Relaxed structures from a DFT study of N on S's site in CdS (P63mc)

They can include metastable forms and reference structures, such as a clean host or a free molecule. Learned potentials proposed many of the starting structures, and made any amorphous part.

A periodic cell (Cd24NS23, charge -1), relaxed in r2SCAN+rVV10:
48
Lattice="8.2872 0 -6.7361 -4.1436 7.1769 -6.7361 4.1436 7.1769 6.7361" pbc="T T T"
Cd 5.924 8.545 -10.227
S 4.135 4.768 -7.583
S 2.077 8.382 -7.636
S 6.182 8.368 -7.63
Cd 2.071 6.003 -6.768
Cd 6.216 5.986 -6.755
Cd -0.001 9.541 -6.758
Cd 8.245 9.551 -6.765
Cd -2.083 5.997 -6.722
Cd 4.13 9.554 -6.719
Cd 8.285 2.391 -6.373
S 4.21 2.374 -4.182
N 8.292 2.398 -4.203
S 6.273 5.933 -4.208
S -2.072 6.047 -4.181
S 2.067 5.983 -4.214
S -0.06 9.553 -4.209
S 4.15 9.572 -4.174
S 8.304 9.563 -4.212
S 6.24 13.226 -4.21
Cd 6.522 1.37 -3.499
Cd 8.299 4.443 -3.488
Cd 4.163 4.785 -3.402
Cd 6.24 8.33 -3.387
Cd 2.033 8.386 -3.384
Cd 4.184 12 -3.386
Cd 8.295 11.976 -3.403
Cd 2.106 1.22 -3.343
Cd -0.02 4.798 -3.343
Cd 10.376 8.346 -3.337
S 8.286 4.75 -0.893
S 2.016 1.22 -0.803
S -0.014 4.721 -0.802
S 4.13 4.779 -0.847
S 2.055 8.357 -0.835
S 6.216 8.362 -0.838
S 10.405 8.389 -0.796
S -0.002 11.956 -0.847
S 4.132 11.962 -0.837
Cd 6.23 5.948 -0.03
Cd 2.043 5.956 0.015
Cd 10.332 5.971 -0.022
Cd 8.302 9.547 0.013
Cd 4.134 9.56 -0.008
S 6.225 5.996 2.524
S 4.151 9.573 2.534
S 2.028 5.947 2.556
Cd 4.142 4.778 3.331

A periodic cell (Cd24NS23, charge +1), relaxed in r2SCAN+rVV10:
48
Lattice="8.2872 0 -6.7361 -4.1436 7.1769 -6.7361 4.1436 7.1769 6.7361" pbc="T T T"
Cd 4.11 4.857 -10.136
Cd 1.63 8.084 -9.975
S 6.209 8.445 -7.678
S 4.122 4.766 -7.605
S 2.154 8.356 -7.593
Cd 2.05 5.941 -6.764
Cd 6.172 6.058 -6.847
Cd 4.154 2.394 -6.73
Cd -2.14 6.025 -6.737
Cd 0.067 9.549 -6.724
Cd 4.207 9.579 -6.681
Cd 8.487 2.624 -6.408
N 9.18 3.268 -4.387
S 6.163 6.027 -4.289
S 6.133 13.081 -4.302
S 4.087 2.406 -4.197
S 2.089 5.935 -4.243
S -2.215 6.234 -4.207
S 0.247 9.391 -4.219
S 4.192 9.543 -4.159
S 8.336 9.59 -4.188
Cd -0.115 4.987 -3.511
Cd -2.105 8.737 -3.505
Cd 4.149 4.801 -3.371
Cd 0.034 11.759 -3.409
Cd 4.026 11.931 -3.376
Cd 1.965 1.279 -3.286
Cd 6.28 8.376 -3.328
Cd 7.811 4.543 -3.193
Cd 2.23 8.236 -3.24
Cd 10.42 9.005 -2.978
S -0.141 4.777 -0.992
S 4.18 4.753 -0.86
S -0.008 11.926 -0.869
S 2.069 1.259 -0.777
S 8.209 4.802 -0.761
S 6.229 8.384 -0.806
S 4.076 11.98 -0.836
S 2.081 8.233 -0.71
S 10.534 8.477 -0.565
Cd 1.986 5.782 -0.082
Cd 10.356 5.976 -0.134
Cd 4.116 9.567 -0.051
Cd 0.017 9.529 -0.021
Cd 6.144 6.021 0.082
S 1.824 4.807 2.297
S 4.131 9.689 2.492
S 6.108 6.051 2.606

A periodic cell (Cd24NS23, charge +3), relaxed in r2SCAN+rVV10:
48
Lattice="8.2872 0 -6.7361 -4.1436 7.1769 -6.7361 4.1436 7.1769 6.7361" pbc="T T T"
Cd 1.537 8.054 -10.117
Cd 4.249 4.812 -10.027
N 4.74 9.505 -9.909
S 4.611 8.622 -8.608
S 2.19 8.306 -7.706
S 4.152 4.782 -7.532
Cd 2.088 5.958 -6.69
Cd 6.292 13.176 -6.699
Cd 6.256 5.425 -6.484
Cd 4.068 9.997 -6.508
Cd -2.116 8.412 -4.466
S -2.072 5.94 -4.334
S 0.086 9.583 -4.29
S 4.078 2.491 -4.224
S 2.161 5.981 -4.195
S 6.281 13.022 -4.194
S 6.446 5.818 -4.085
S 4.177 9.444 -4.149
S 8.281 9.572 -4.116
Cd 0.038 4.862 -3.511
Cd 6.27 8.242 -3.378
Cd 2.068 1.212 -3.336
Cd 4.24 4.864 -3.314
Cd 2.042 8.329 -3.336
Cd 10.298 8.275 -3.314
Cd 4.207 11.826 -3.317
Cd 8.508 4.542 -3.189
S 0.059 4.908 -0.936
S 6.182 8.421 -0.862
S -0.057 11.912 -0.927
S 4.19 4.867 -0.811
S 2.115 8.348 -0.815
S 10.385 8.395 -0.753
S 4.197 11.925 -0.8
S 2.215 1.199 -0.678
Cd 0.076 2.45 -0.74
S 8.245 5.066 -0.742
Cd 2.058 13.032 -0.153
Cd 4.37 2.517 -0.073
Cd 8.241 9.542 -0.038
Cd 2.115 5.979 0.067
Cd 6.148 6.134 0.141
Cd 4.173 9.558 0.097
Cd 0.439 9.798 0.222
S 2.082 5.917 2.563
S 6.324 5.992 2.656
S 4.1 9.552 2.661
Cd 4.203 4.786 3.269

A periodic cell (Cd24NS23, charge +3, atomic moments summing to 1.3 μB), relaxed in r2SCAN+rVV10:
48
Lattice="8.2872 0 -6.7361 -4.1436 7.1769 -6.7361 4.1436 7.1769 6.7361" pbc="T T T"
Cd 4.221 4.786 -10.006
S 2.142 8.378 -7.815
S 4.158 4.843 -7.515
S 6.262 8.404 -7.526
Cd 4.117 9.506 -6.806
Cd 0.178 9.562 -6.794
Cd 3.767 2.569 -6.655
Cd 6.205 6.01 -6.696
Cd 2.084 6.085 -6.748
Cd 8.318 9.573 -6.625
Cd 6.209 12.756 -6.613
N 6.942 1.639 -6.08
S 0.1 9.632 -4.26
S 4.156 9.624 -4.292
S 4.08 2.519 -4.177
S -2.048 5.969 -4.171
S 6.179 6.012 -4.193
S 2.11 6.096 -4.217
S 6.273 13.059 -4.153
S 8.295 9.567 -4.082
Cd 5.969 1.072 -3.58
Cd 0.096 4.856 -3.4
Cd 6.141 8.419 -3.389
Cd 2.136 1.16 -3.299
Cd 4.109 4.888 -3.279
Cd 2.167 8.453 -3.315
Cd 4.167 11.927 -3.287
Cd 0.116 11.957 -3.3
Cd 8.302 5.382 -3.19
Cd -1.508 8.147 -3.179
S 6.145 8.312 -0.86
S 2.226 1.126 -0.762
S 4.158 4.783 -0.779
S 8.22 4.752 -0.825
S 0.038 4.949 -0.832
S 2.094 8.437 -0.779
S 0.054 11.936 -0.794
S 4.203 11.967 -0.776
S 10.149 8.248 -0.493
Cd 0.434 2.646 -0.246
Cd 2.161 6.059 0.005
Cd 2.118 13.088 0.049
Cd 6.19 5.979 0.099
Cd 4.17 9.602 0.06
S 2.183 5.971 2.571
S 6.288 5.992 2.598
S 4.254 9.617 2.631
Cd 2.154 8.423 3.015

A periodic cell (Cd24NS23, atomic moments summing to 0.7 μB), relaxed in r2SCAN+rVV10:
48
Lattice="8.2872 0 -6.7361 -4.1436 7.1769 -6.7361 4.1436 7.1769 6.7361" pbc="T T T"
Cd 5.93 8.5 -10.211
S 4.132 4.767 -7.584
S 2.097 8.396 -7.638
S 6.178 8.366 -7.633
Cd 2.078 6.001 -6.765
Cd 6.214 5.981 -6.763
Cd 8.247 9.548 -6.766
Cd -2.079 5.992 -6.722
Cd 4.151 9.563 -6.685
Cd 8.237 2.352 -6.403
S 4.228 2.377 -4.178
N 8.313 2.401 -4.217
S 6.256 5.936 -4.212
S -2.075 6.033 -4.18
S 2.048 5.983 -4.213
S -0.094 9.551 -4.215
S 4.134 9.582 -4.151
S 8.295 9.554 -4.215
S 6.258 13.253 -4.222
Cd 6.484 1.354 -3.464
Cd 8.247 4.466 -3.471
Cd 4.142 4.8 -3.396
Cd 6.232 8.332 -3.374
Cd 10.364 8.33 -3.356
Cd 2.01 8.381 -3.368
Cd 4.186 12.016 -3.378
Cd 8.294 11.958 -3.4
Cd 2.099 1.22 -3.332
Cd -0.027 4.777 -3.33
S 8.28 4.747 -0.893
S 2.008 1.225 -0.789
S -0.017 4.694 -0.784
S 4.124 4.782 -0.843
S 2.053 8.347 -0.827
S 6.214 8.361 -0.83
S 10.389 8.38 -0.808
S 0.005 11.952 -0.849
S 4.137 11.97 -0.837
Cd 4.14 2.372 -0.032
Cd 2.035 5.948 0.017
Cd 6.223 5.95 -0.031
Cd 10.337 5.957 -0.039
Cd 4.131 9.563 -0.014
Cd 8.287 9.552 0.012
S 6.227 6 2.523
S 4.149 9.556 2.531
S 2.005 5.905 2.564
Cd 4.149 4.778 3.337

A periodic cell (Cd24NS23, charge +2, atomic moments summing to 0.7 μB), relaxed in r2SCAN+rVV10:
48
Lattice="8.2872 0 -6.7361 -4.1436 7.1769 -6.7361 4.1436 7.1769 6.7361" pbc="T T T"
Cd 4.095 4.841 -10.122
Cd 1.592 8.054 -9.966
S 6.201 8.459 -7.651
S 4.088 4.767 -7.597
S 2.142 8.354 -7.593
Cd 6.118 6.064 -6.868
Cd 4.115 2.411 -6.703
Cd 2.033 5.95 -6.737
Cd -2.128 6.019 -6.719
Cd 0.07 9.546 -6.742
Cd 8.292 9.541 -6.724
Cd 4.18 9.568 -6.673
N 9.309 3.248 -4.481
S 6.153 6.02 -4.306
S 6.131 13.069 -4.297
S 4.082 2.417 -4.173
S 2.089 5.944 -4.216
S -2.22 6.207 -4.194
S 0.232 9.412 -4.229
S 4.188 9.549 -4.165
S 8.318 9.578 -4.173
Cd -0.111 4.964 -3.522
Cd -2.042 8.65 -3.442
Cd 4.042 11.925 -3.354
Cd 1.969 1.275 -3.272
Cd 4.136 4.801 -3.334
Cd 2.225 8.257 -3.256
Cd 6.259 8.383 -3.317
Cd 0.154 11.734 -3.313
Cd 7.904 4.715 -3.232
Cd 10.411 9.031 -2.978
S -0.178 4.787 -0.986
S 2.061 1.258 -0.75
S 4.159 4.77 -0.814
S 8.23 4.784 -0.81
S 6.222 8.372 -0.804
S -0.019 11.939 -0.827
S 4.075 11.981 -0.822
S 2.071 8.293 -0.726
S 10.479 8.476 -0.569
Cd 1.949 5.85 -0.231
Cd 10.348 5.987 -0.104
Cd 4.131 9.573 -0.037
Cd 6.165 6.016 0.075
Cd 0.139 2.592 0.22
S 1.915 4.663 2.179
S 4.135 9.675 2.504
S 6.135 6.054 2.599

A periodic cell (Cd48NS47, charge -1), relaxed in r2SCAN+rVV10:
96
Lattice="0 0 13.4722 12.4308 7.1769 0 0 14.3539 0" pbc="T T T"
Cd 4.106 2.388 0.024
Cd 2.041 5.954 0.033
Cd 6.212 5.98 0.006
Cd 10.369 6.012 0.024
Cd -0.001 9.569 0.006
Cd 4.142 9.569 0.013
Cd 8.322 9.561 0.031
Cd 10.378 13.134 0.025
Cd 2.061 13.195 0.031
Cd 6.214 13.159 0.006
Cd 8.284 16.747 0.009
Cd 12.429 9.572 0.374
N 0.004 2.399 2.54
S 6.215 5.981 2.544
S 0.004 9.584 2.545
S 6.229 13.161 2.545
S 4.072 2.374 2.558
S 2.018 5.938 2.562
S 10.379 6.061 2.558
S 8.361 9.548 2.56
S 4.148 9.574 2.558
S 10.422 13.114 2.559
S 2.066 13.234 2.56
S 8.291 16.751 2.552
Cd 1.774 1.373 3.249
Cd 10.666 8.554 3.245
Cd 0.007 4.441 3.252
Cd 4.122 4.775 3.343
Cd 8.329 4.822 3.346
Cd 0.005 12 3.343
Cd 8.321 11.951 3.343
Cd 10.373 15.509 3.347
Cd 6.171 15.572 3.347
Cd 2.064 8.336 3.355
Cd 6.264 8.389 3.353
Cd 4.12 11.997 3.354
S 2.043 1.209 5.833
S 10.376 8.386 5.829
S 12.429 11.931 5.835
S 4.142 4.783 5.895
S 8.295 4.79 5.895
S 2.07 8.364 5.905
S 6.219 8.378 5.903
S 4.134 11.963 5.904
S 8.284 11.966 5.897
S 10.354 15.538 5.897
S 6.2 15.558 5.896
S 12.426 19.136 5.896
Cd 4.094 2.376 6.703
Cd 2.036 5.95 6.703
Cd 6.213 5.978 6.72
Cd 10.364 6.026 6.703
Cd 4.142 9.568 6.729
Cd 8.325 9.558 6.703
Cd 12.423 9.564 6.735
Cd 10.392 13.129 6.703
Cd 2.06 13.198 6.703
Cd 6.214 13.162 6.722
Cd 8.283 16.747 6.712
Cd 12.426 16.745 6.722
S 4.123 2.382 9.258
S 2.051 5.972 9.257
S 6.208 5.979 9.268
S 10.357 6 9.258
S 4.142 9.569 9.277
S 8.3 9.559 9.257
S 12.426 9.567 9.266
S 10.373 13.149 9.258
S 2.072 13.175 9.257
S 6.216 13.155 9.27
S 8.284 16.747 9.26
S 12.429 16.75 9.27
Cd 2.048 1.206 10.149
Cd 4.128 4.778 10.099
Cd 8.292 4.79 10.101
Cd 2.067 8.361 10.109
Cd 6.224 8.376 10.109
Cd 12.428 11.938 10.149
Cd -0.001 11.975 10.1
Cd 4.134 11.968 10.11
Cd 8.296 11.954 10.1
Cd 10.356 15.542 10.101
Cd 6.204 15.555 10.101
Cd 10.373 8.383 10.153
S 4.136 4.787 12.638
S 8.298 4.791 12.643
S 2.072 8.357 12.65
S 0.002 11.963 12.64
S 8.284 11.959 12.639
S 10.355 15.538 12.644
S 6.2 15.56 12.643
S 2.011 1.231 12.678
S 6.226 8.382 12.651
S 10.415 8.407 12.68
S 12.428 11.897 12.678
S 4.127 11.968 12.651

A periodic cell (Cd48NS47, charge +1), relaxed in r2SCAN+rVV10:
96
Lattice="0 0 13.4722 12.4308 7.1769 0 0 14.3539 0" pbc="T T T"
Cd 2.053 13.23 0.022
Cd 0.197 2.637 0.253
N 0.888 3.28 2.296
S 1.803 4.828 2.293
S 4.369 16.578 2.448
S 6.122 6.028 2.538
S 8.241 9.601 2.511
S 4.135 9.691 2.499
S 6.172 13.128 2.485
S 10.252 13.161 2.511
S 8.354 16.753 2.519
S 12.404 16.804 2.49
S 10.311 20.298 2.491
S 1.943 13.385 2.557
Cd 2.03 1.559 3.172
Cd 4.177 4.577 3.275
Cd 8.19 4.772 3.343
Cd 4.021 12.149 3.332
Cd 6.138 8.428 3.396
Cd 8.188 11.98 3.404
Cd 6.382 15.462 3.412
Cd 10.395 15.543 3.397
Cd 12.406 19.207 3.397
Cd 2.063 8.874 3.54
Cd 11.916 11.638 3.538
Cd 9.89 8.112 3.551
S 2.055 1.231 5.736
S 4.147 4.757 5.814
S 8.281 4.824 5.881
S 2.075 8.343 5.929
S 6.223 8.402 5.924
S 10.374 8.374 5.946
S 8.244 11.933 5.924
S 4.084 11.951 5.866
S 6.245 15.525 5.926
S 10.371 15.569 5.917
S 12.407 19.128 5.927
S 12.321 11.929 5.97
Cd 2.057 5.89 6.64
Cd 6.179 5.984 6.708
Cd 6.154 13.126 6.736
Cd 2.046 13.226 6.676
Cd 4.127 16.714 6.667
Cd 8.291 16.786 6.726
Cd 0.069 2.351 6.775
Cd 0.006 9.564 6.8
Cd 4.147 9.582 6.784
Cd 8.296 9.567 6.831
Cd 10.26 13.197 6.776
Cd 10.347 20.32 6.817
S 2.086 5.976 9.184
S 6.211 6.006 9.238
S 2.064 13.208 9.219
S 4.155 16.729 9.203
S 0.029 2.375 9.278
S 10.363 6.041 9.346
S 0.041 9.575 9.323
S 4.137 9.582 9.311
S 6.194 13.143 9.264
S 10.314 13.196 9.287
S 8.316 16.797 9.257
S 8.346 9.55 9.355
Cd 4.151 4.763 10.034
Cd 12.421 11.977 9.968
Cd 6.248 15.56 10.026
Cd 8.27 4.824 10.111
Cd 2.093 8.32 10.146
Cd 6.224 8.383 10.104
Cd 0.023 11.993 10.088
Cd 4.099 11.995 10.099
Cd 8.261 11.966 10.114
Cd 2.108 15.569 10.145
Cd 10.364 15.586 10.116
Cd 10.438 8.418 10.276
S 12.332 12.007 12.489
S 4.188 4.77 12.564
S 6.255 8.402 12.647
S 0.028 11.978 12.631
S 4.093 11.992 12.639
S 8.261 11.962 12.644
S 6.295 15.548 12.559
S 10.376 15.592 12.65
S 2.09 1.26 12.667
S 8.297 4.845 12.65
S 2.113 8.267 12.705
S 10.568 8.493 12.832
Cd 2.029 5.816 13.385
Cd 10.392 6.036 13.401
Cd 0.058 9.572 13.395
Cd 4.159 9.589 13.408
Cd 8.361 9.566 13.421
Cd 6.19 13.179 13.417
Cd 10.326 13.19 13.424
Cd 4.237 16.733 13.405
Cd 6.197 6.007 13.461
Cd 8.304 16.795 13.452

A periodic cell (Cd48NS47, charge +3, atomic moments summing to 1.3 μB), relaxed in r2SCAN+rVV10:
96
Lattice="0 0 13.4722 12.4308 7.1769 0 0 14.3539 0" pbc="T T T"
Cd 6.192 5.967 0.022
Cd 7.909 9.75 0.065
Cd 10.333 19.926 0.069
N 11.084 8.811 0.62
S 4.157 9.562 2.449
S 4.151 2.444 2.469
S 2.115 5.971 2.468
S 6.243 6.005 2.538
S 0.017 9.542 2.496
S 8.2 9.667 2.544
S 2.037 13.117 2.504
S 6.19 13.193 2.505
S 10.306 13.152 2.507
S 8.29 16.772 2.459
S 10.402 20.229 2.546
Cd 10.019 8.189 3.277
Cd 2.117 8.389 3.318
Cd 4.154 11.918 3.31
Cd 6.251 15.591 3.315
Cd 10.335 15.589 3.305
Cd 4.182 4.816 3.386
Cd 6.159 8.379 3.4
Cd 8.224 12.053 3.45
Cd 8.262 19.107 3.39
Cd 0.045 11.869 3.458
Cd 0.006 5.375 3.567
Cd 2.584 15.263 3.561
S 2.077 8.375 5.846
S 10.397 8.396 5.774
S 4.144 11.97 5.834
S 6.214 15.559 5.842
S 10.36 15.551 5.832
S 4.134 4.782 5.889
S 8.288 4.792 5.903
S 6.216 8.379 5.908
S 0.01 11.96 5.95
S 8.287 11.974 5.945
S 0.014 4.815 5.957
S 2.094 15.546 5.953
Cd 0.009 2.405 6.713
Cd 6.204 5.978 6.695
Cd 10.354 5.997 6.684
Cd 4.131 9.59 6.694
Cd 8.301 9.561 6.681
Cd 6.192 13.178 6.695
Cd 10.337 13.205 6.745
Cd 8.293 16.734 6.686
Cd 12.426 16.717 6.694
Cd 4.195 16.767 6.749
Cd 2.125 6.025 6.768
Cd 2.104 13.118 6.755
S 6.225 5.982 9.223
S 0.004 9.548 9.221
S 4.157 9.595 9.22
S 8.285 9.582 9.25
S 6.206 13.175 9.222
S 8.318 16.745 9.215
S 0.066 2.43 9.286
S 4.187 2.417 9.266
S 2.117 5.998 9.279
S 2.091 13.135 9.27
S 10.352 13.182 9.263
S 10.374 20.33 9.252
Cd 10.386 8.391 9.725
Cd 0.012 4.872 10.023
Cd 2.094 8.409 10.037
Cd 6.198 8.36 10.015
Cd 0.019 11.925 10.02
Cd 8.268 11.994 10.021
Cd 2.159 15.519 10.015
Cd 6.262 15.553 10.048
Cd 8.273 19.125 10.014
Cd 4.183 4.798 10.098
Cd 4.178 11.962 10.09
Cd 10.37 15.571 10.086
S 4.134 4.782 12.629
S 8.217 4.778 12.559
S 6.165 8.315 12.555
S 2.065 8.416 12.57
S 0.022 11.95 12.568
S 4.173 11.962 12.617
S 8.282 11.991 12.57
S 12.414 12.117 12.592
S 2.196 15.463 12.59
S 6.252 15.53 12.574
S 10.365 15.577 12.614
S 10.162 8.264 12.935
Cd 0.439 2.647 13.142
Cd 2.121 6.068 13.401
Cd 0.013 9.565 13.437
Cd 4.129 9.567 13.388
Cd 4.242 16.746 13.4
Cd 8.277 16.745 13.403
Cd 2.085 13.073 13.455
Cd 6.218 13.181 13.45
Cd 10.287 13.213 13.458

A periodic cell (Cd48NS47, atomic moments summing to 0.7 μB), relaxed in r2SCAN+rVV10:
96
Lattice="0 0 13.4722 12.4308 7.1769 0 0 14.3539 0" pbc="T T T"
Cd 4.144 2.406 0.006
Cd 2.07 5.978 0.017
Cd 10.363 6 0.024
Cd 4.154 9.561 0.017
Cd 8.329 9.57 0.026
Cd 10.371 13.139 0.016
Cd 8.29 16.749 0.016
Cd 0.097 2.356 0.319
S 4.022 2.392 2.541
S 6.222 5.984 2.537
S -0.001 9.538 2.527
N 12.383 9.597 2.526
S 2.012 13.2 2.53
S 6.2 13.161 2.526
S 2.02 5.932 2.552
S 10.374 6.036 2.561
S 4.166 9.576 2.559
S 8.402 9.559 2.567
S 10.399 13.1 2.555
S 8.262 16.731 2.56
Cd 1.811 1.285 3.239
Cd 10.644 8.489 3.311
Cd 12.424 11.67 3.25
Cd 4.135 4.803 3.354
Cd 8.313 4.799 3.367
Cd 2.082 8.334 3.359
Cd 6.289 8.39 3.359
Cd 4.107 11.992 3.362
Cd 8.28 11.965 3.364
Cd 10.357 15.508 3.368
Cd 6.139 15.563 3.353
Cd 12.4 19.1 3.358
S 1.99 1.233 5.798
S 12.425 11.942 5.824
S 4.146 4.803 5.899
S 8.289 4.792 5.91
S 2.073 8.372 5.901
S 6.227 8.394 5.902
S 10.376 8.381 5.857
S 4.117 11.986 5.901
S 8.272 11.97 5.911
S 10.343 15.543 5.909
S 6.175 15.561 5.893
S 12.415 19.126 5.902
Cd 4.077 2.399 6.684
Cd 2.04 5.965 6.705
Cd 6.219 5.999 6.736
Cd 10.361 6.005 6.735
Cd 4.143 9.582 6.725
Cd 8.318 9.569 6.731
Cd 10.382 13.134 6.715
Cd 2.036 13.204 6.693
Cd 6.2 13.169 6.737
Cd 8.264 16.747 6.719
Cd 12.426 16.732 6.738
Cd 12.396 9.601 6.777
S 4.116 2.384 9.234
S 2.066 13.182 9.243
S 2.047 5.968 9.258
S 6.212 5.984 9.279
S 10.357 6.008 9.282
S -0.001 9.565 9.279
S 4.151 9.568 9.268
S 8.316 9.558 9.283
S 12.428 9.58 9.296
S 10.383 13.142 9.268
S 6.217 13.161 9.279
S 8.28 16.746 9.266
Cd 2.057 1.205 10.136
Cd 4.128 4.778 10.077
Cd 8.292 4.787 10.102
Cd 2.078 8.36 10.095
Cd 6.23 8.381 10.111
Cd -0.001 11.968 10.083
Cd 4.129 11.967 10.086
Cd 8.297 11.96 10.096
Cd 10.35 15.538 10.096
Cd 6.196 15.564 10.093
Cd 0.004 4.775 10.184
Cd 10.383 8.384 10.188
S 4.144 4.791 12.624
S 2.083 8.367 12.64
S 4.136 11.953 12.631
S 8.287 11.961 12.64
S 10.348 15.529 12.642
S 6.209 15.563 12.639
S 8.303 19.143 12.648
S 12.416 19.13 12.627
S 2.059 1.198 12.672
S 0.009 4.709 12.722
S 6.247 8.387 12.657
S 10.447 8.413 12.727
Cd 6.219 5.981 13.465
Cd 2.061 13.136 13.459
Cd 6.211 13.159 13.451
Cd 12.427 16.736 13.455

A periodic cell (Cd48NS47, charge +2, atomic moments summing to 0.7 μB), relaxed in r2SCAN+rVV10:
96
Lattice="0 0 13.4722 12.4308 7.1769 0 0 14.3539 0" pbc="T T T"
Cd 2.031 13.204 0.001
Cd 0.114 2.585 0.13
N 1.023 3.239 2.188
S 1.884 4.67 2.152
S 10.263 13.165 2.444
S 4.373 16.581 2.426
S 6.126 6.025 2.521
S 8.252 9.578 2.481
S 4.154 9.691 2.471
S 6.202 13.111 2.46
S 1.948 13.34 2.536
S 8.336 16.735 2.479
S 12.413 16.784 2.471
S 10.312 20.266 2.464
Cd 2.106 1.457 3.221
Cd 8.195 4.75 3.313
Cd 4.05 12.136 3.316
Cd 4.276 4.541 3.356
Cd 6.145 8.426 3.38
Cd 8.21 11.943 3.385
Cd 6.383 15.435 3.397
Cd 10.381 15.565 3.365
Cd 12.397 19.181 3.39
Cd 9.851 8.055 3.545
Cd 2.084 8.934 3.526
Cd 12.053 11.914 3.508
S 2.066 1.225 5.75
S 4.146 4.754 5.848
S 8.286 4.812 5.848
S 4.095 11.951 5.845
S 2.076 8.342 5.912
S 6.217 8.393 5.901
S 10.365 8.369 5.924
S 8.268 11.927 5.895
S 12.387 11.921 5.924
S 6.242 15.529 5.904
S 10.381 15.55 5.877
S 12.41 19.127 5.91
Cd 2.09 5.925 6.693
Cd 6.208 5.983 6.695
Cd 6.175 13.125 6.701
Cd 2.054 13.201 6.676
Cd 10.287 13.181 6.737
Cd 4.139 16.705 6.695
Cd 8.304 16.773 6.691
Cd 0.055 2.326 6.755
Cd 4.153 9.587 6.763
Cd 8.283 9.56 6.806
Cd 12.429 16.742 6.771
Cd 10.343 20.313 6.794
S 2.068 5.983 9.22
S 6.194 6.002 9.224
S 6.185 13.14 9.225
S 2.051 13.215 9.214
S 10.307 13.194 9.246
S 4.133 16.731 9.223
S 8.302 16.792 9.219
S 0.009 2.377 9.256
S 10.344 6.026 9.319
S 8.324 9.549 9.324
S 0.023 9.579 9.288
S 4.13 9.59 9.285
Cd 12.389 11.97 9.945
Cd 4.15 4.766 10.033
Cd 6.243 15.549 9.985
Cd 2.079 1.217 10.144
Cd 8.252 4.812 10.084
Cd 2.081 8.36 10.11
Cd 6.207 8.382 10.076
Cd 0.008 11.99 10.059
Cd 4.094 12.002 10.071
Cd 8.25 11.964 10.068
Cd 10.35 15.588 10.066
Cd 10.406 8.403 10.223
S 12.285 11.997 12.48
S 6.276 15.54 12.524
S 4.149 4.777 12.585
S 8.259 4.836 12.623
S 6.223 8.394 12.618
S 0.001 11.985 12.602
S 4.077 12.001 12.611
S 8.234 11.954 12.601
S 10.359 15.607 12.604
S 2.069 1.259 12.683
S 2.087 8.328 12.674
S 10.504 8.463 12.786
Cd 1.98 5.886 13.187
Cd 10.267 13.218 13.349
Cd 6.182 6.014 13.448
Cd 10.356 6.008 13.38
Cd 0.018 9.596 13.382
Cd 4.156 9.608 13.388
Cd 8.316 9.566 13.39
Cd 6.173 13.176 13.394
Cd 4.236 16.723 13.372
Cd 8.278 16.788 13.412

A periodic cell (Cd24NS23, charge +2, atomic moments summing to 0.6 μB), relaxed in r2SCAN+rVV10:
48
Lattice="8.2872 0 -6.7361 -4.1436 7.1769 -6.7361 4.1436 7.1769 6.7361" pbc="T T T"
Cd 2.396 8.513 -9.992
N 4.588 9.346 -9.938
S 5.405 8.882 -8.553
S 4.065 4.772 -7.572
S 2.007 8.35 -7.509
Cd 4.101 2.382 -6.681
Cd 2.006 5.981 -6.693
Cd 3.948 9.691 -6.597
Cd 6.178 13.171 -6.619
Cd 6.162 5.461 -6.531
S -2.107 5.875 -4.363
Cd -2.055 8.357 -4.388
S 0.092 9.594 -4.251
S 4.374 2.389 -4.156
S 2.126 5.975 -4.178
S 8.291 9.539 -4.192
S 6.362 5.856 -4.113
S 4.225 9.557 -4.139
S 6.305 13.302 -4.12
Cd 0.004 4.818 -3.521
Cd 2.278 1.209 -3.352
Cd 10.325 8.234 -3.402
Cd 2.118 8.368 -3.373
Cd 4.256 11.989 -3.373
Cd 8.284 11.951 -3.365
Cd 4.18 4.782 -3.347
Cd 6.253 8.285 -3.345
Cd 8.335 4.488 -3.158
S -0.022 4.864 -0.937
S -0.129 11.968 -0.901
Cd -0.015 2.389 -0.797
S 4.116 4.894 -0.828
S 2.089 8.338 -0.823
S 10.293 8.349 -0.842
S 6.204 8.403 -0.819
S 4.157 11.887 -0.835
S 2.131 1.192 -0.716
S 8.202 4.903 -0.678
Cd 2.038 13.037 -0.186
Cd 4.225 2.544 -0.05
Cd 2.029 5.966 0.06
Cd 6.138 6.075 0.116
Cd 4.159 9.534 0.09
Cd 0.357 9.796 0.117
S 1.966 5.828 2.563
S 6.261 5.987 2.643
S 4.198 9.488 2.668
Cd 4.138 4.791 3.297

A periodic cell (Cd24NS23, charge +3, net moment 2 μB), relaxed in HSE06:
48
Lattice="8.2872 0 -6.7361 -4.1436 7.1769 -6.7361 4.1436 7.1769 6.7361" pbc="T T T"
Cd 4.217 4.785 -10.011
S 2.14 8.381 -7.79
S 4.159 4.843 -7.52
S 6.27 8.399 -7.529
Cd 4.129 9.516 -6.8
Cd 0.169 9.573 -6.79
Cd 6.209 6.006 -6.695
Cd 2.083 6.075 -6.745
Cd 3.766 2.58 -6.647
Cd 8.325 9.57 -6.633
Cd 6.218 12.75 -6.612
N 6.947 1.64 -6.086
S 4.16 9.616 -4.277
S 4.08 2.505 -4.179
S -2.046 5.972 -4.164
S 6.186 6.018 -4.191
S 2.107 6.09 -4.211
S 0.095 9.626 -4.249
S 6.265 13.057 -4.162
S 8.3 9.567 -4.094
Cd 5.947 1.055 -3.558
Cd 0.091 4.855 -3.401
Cd 6.151 8.419 -3.378
Cd 2.133 1.16 -3.306
Cd 4.114 4.882 -3.288
Cd 2.162 8.448 -3.31
Cd 4.164 11.928 -3.286
Cd 0.107 11.958 -3.302
Cd 8.299 5.378 -3.19
Cd -1.514 8.147 -3.178
S 2.226 1.136 -0.772
S 4.157 4.792 -0.787
S 8.231 4.765 -0.825
S 0.044 4.943 -0.833
S 6.152 8.323 -0.846
S 2.101 8.434 -0.775
S 0.056 11.931 -0.795
S 4.194 11.967 -0.774
S 10.157 8.257 -0.495
Cd 0.442 2.65 -0.265
Cd 2.159 6.06 0.004
Cd 6.19 5.983 0.096
Cd 4.17 9.601 0.058
Cd 2.112 13.095 0.053
S 2.168 5.974 2.569
S 6.282 5.991 2.597
S 4.25 9.617 2.627
Cd 2.154 8.421 2.986
